Computed properties of B3Al5As3Bi5 (R3m)

This crystal was modelled from Ga3Al5As3Sb5 (R3m; itself made from AlSb by substitution) by replacing Ga by B, then replacing Sb by Bi.

Structure relaxed by r2SCAN in our DFT code. Also run on that structure: SOGGA (VASP). Relaxed separately: PBEsol (our DFT code) and the machine-learned potential PET-MAD-S 1.6.

Computing times, on virtual CPUs of a shared AMD EPYC server
Method | k-points | One run
r2SCAN (our DFT code) | 8×8×8 | 3.4 min on 2 CPUs
r2SCAN (VASP) | 8×8×8 | not given
PBEsol (our DFT code) | 8×8×8 | 4 min on 1 CPU
SOGGA (VASP) | 8×8×8 | not given
HSE06 (our DFT code) | 8×8×8 | 2.6 min on 16 CPUs
PET-MAD-S 1.6 | n/a | under 1 s on 1 CPU
One run is the wall time to compute the 16-atom cell from scratch, at fixed geometry with those k-points, plus any analysis of its bands, orbitals and charges, which differs between methods.

SOGGA is a GGA for solids, which keeps the gradient expansion to second order. The density of states is a broadened average over interpolated bands, and can be 20% or more from the value at the Fermi level itself.

The crystal is trigonal, R3m (No. 160, hexagonal axes), with a = 4.090 Å, c = 81.465 Å. Its sites are Al 3a (0, 0, 0.0050), 3a (0, 0, 0.1241), 3a (0, 0, 0.4974), 3a (0, 0, 0.8705), 3a (0, 0, 0.6239); B 3a (0, 0, 0.3820), 3a (0, 0, 0.7474), 3a (0, 0, 0.2473); As 3a (0, 0, 0.7222), 3a (0, 0, 0.4672), 3a (0, 0, 0.8404); Bi 3a (0, 0, 0.3527), 3a (0, 0, 0.0901), 3a (0, 0, 0.2182), 3a (0, 0, 0.5900), 3a (0, 0, 0.9716).

At 0 K, PET-MAD-S 1.6 finds no imaginary vibration in a supercell of 64 atoms. In r2SCAN it is unstable against its elements.

Property | Method and value
Formation energy (eV/atom) | r2SCAN gives 0.236, PBEsol gives 0.329, PET-MAD-S 1.6 gives 0.230
Volume per atom (Å³) | r2SCAN gives 24.58, PBEsol gives 24.24, PET-MAD-S 1.6 gives 24.45
Bulk modulus (GPa) | PET-MAD-S 1.6 gives 59
Density of states within 0.4 eV of E_F (states/eV per atom) | r2SCAN gives 0.09, PBEsol gives 0.16, SOGGA gives 0.14

It has no band gap in r2SCAN. It has none in HSE06 either.